Cubic V4CoOs3 from first principles

V4CoOs3 was derived from VRu (Pm-3m) by replacing Ru by Co, then replacing 75% of the Co by Os in an ordered pattern.

We optimised the atoms and lattice with plane-wave PBEsol in VASP, keeping the symmetry. We then ran the hybrid HSE06 (our DFT code) on the result.

Computing times, on virtual CPUs of a shared AMD EPYC server
Method | k-points | One run
PBEsol (VASP) | 10×10×10 | not given
OFR2 (VASP) | 10×10×10 | not given
r2SCAN (our DFT code) | 10×10×10 | 50 s on 1 CPU
HSE06 (our DFT code) | 8×8×8 | 63 s on 16 CPUs
PBEsol+DMFT (w2dynamics) | 14×14×14 | not given
One run is the wall time to compute the 8-atom cell from scratch, at fixed geometry with those k-points, plus any analysis of its bands, orbitals and charges, which differs between methods. DMFT's k-points and times are for primitive cells, which can have fewer atoms, and one run covers its bands and all the iterations of its loop.

The orbital moments come from the runs for the magnetic anisotropy, which add spin-orbit coupling to each method's collinear density on a finer k-mesh than the one listed (in the first method, 11×11×11), with the spins along a cube axis. The element is Co. Such a moment is a mean over its atoms, is positive along an atom's spin, and counts only what lies near the atom, in a way that differs between programs. In tests, PBEsol's were about right for Ni, but 25 to 40% below the measured ones for Fe and Co. HSE06 tends to make a metal's bands too wide and its moments too large, so a GGA is often nearer to measurement. Bulk V4CoOs3 was computed with parallel spins. At its relaxed geometry under PBEsol, one antiparallel start ends within 15 meV per magnetic atom, so the true order is left open.

The crystal is cubic (Im-3m). Its primitive cell in JSON:
{"lattice_angstrom": [[5.1354, 0.0, 0.0], [1.7118, 2.4208, 4.193], [-1.7118, -2.4208, 4.193]], "species": ["V", "V", "V", "V", "Co", "Os", "Os", "Os"], "fractional": [[0.0, 0.0, 0.0], [0.0, 0.5, 0.5], [0.5, 0.0, 0.5], [0.5, 0.5, 0.0], [0.5, 0.0, 0.0], [0.5, 0.5, 0.5], [0.0, 0.0, 0.5], [0.0, 0.5, 0.0]]}

Formation energy (eV/atom): PBEsol gives −0.209
Spin moment per atom (μB): PBEsol gives 0.35, HSE06 gives 0.56
Volume per atom (Å³): PBEsol gives 13.03
Orbital moment of the most magnetic element (μB): PBEsol gives 0.063

It has no band gap in PBEsol, and the states at the Fermi level are mainly V d. It has none in HSE06 either. Dynamical mean-field theory (PBEsol+DMFT in w2dynamics; U = 7.3 eV and J = 0.88 eV on Co d; U = 4.9 eV and J = 0.64 eV on V d) describes the paramagnet at 600 K. Such results depend on U and J. The paramagnet is a metal whose carriers scatter off the localised d electrons of Co, so no mass enhancement is given. It has unscreened d moments of up to 1.1 μB.

At 0 K, PBEsol in our DFT code finds no imaginary vibration at the zone centre, though LDA in our DFT code finds it unstable, with imaginary vibration at the zone centre (down to 51i cm⁻¹). Its PBEsol energy of mixing from VCo and VOs in the Pm-3m structure is −17 meV/atom.